Crystal record: Sr2RuAgZn6 (C2/m)

This crystal was derived from Sr2RuCuZn6 (C2/m) by replacing Cu by Ag.

How was it computed?
The geometry is from r2SCAN (500 eV cutoff) under symmetry constraints. Values from the hybrid HSE06, PBEsol and the machine-learned potential PET-MAD-S 1.6 follow a separate relaxation.

Computing times, on virtual CPUs of a shared Intel Xeon server
Method | k-points | One run
r2SCAN | 6×6×5 | 2.8 min on 2 CPUs
PBEsol | 6×6×5 | 3.8 min on 1 CPU
r2SCAN+SOC | 6×6×5 | 5.6 min on 4 CPUs
HSE06 | 6×6×5 | 3 min on 8 CPUs
HSE12s | 6×6×5 | 3.4 min on 8 CPUs
PET-MAD-S 1.6 | n/a | under 1 s on 1 CPU
One run is the wall time to compute the 10-atom cell from scratch, at fixed geometry with those k-points, plus any analysis of its bands, orbitals and charges, which differs between methods.

A machine-learned potential finds that this structure, once disturbed, distorts and gains at least 43 meV per atom. HSE06 tends to make a metal's bands too wide and its moments too large, so a GGA is often nearer to measurement. The density of states is a broadened average over interpolated bands, and can be 20% or more from the value at the Fermi level itself.

What does the calculation predict?
Method | Formation energy (eV/atom) | Volume per atom (Å³) | Density of states at E_F (states/eV per atom) | Highest phonon at Γ (cm⁻¹)
r2SCAN | −0.131 | 22.04 | 0.40 | n/a
HSE06 | −0.124 | 22.84 | 0.32 | n/a
PBEsol | −0.070 | 21.55 | 0.48 | 309
PET-MAD-S 1.6 | −0.159 | 21.89 | n/a | 302

It has no band gap in r2SCAN. It has none in HSE06 or HSE12s either.

What is known of its stability?
At 0 K, PBEsol finds almost no stiffness against one strain.

Where are the atoms?
Monoclinic, C2/m (No. 12), with a = 11.152 Å, b = 6.701 Å, c = 6.867 Å, β = 120.8°
Ag 2d (0, 1/2, 1/2)
Zn 4i (0.2411, 0, 0.306), 8j (0.0279, 0.201, 0.314)
Sr 4i (0.7068, 0, 0.137)
Ru 2a (0, 0, 0)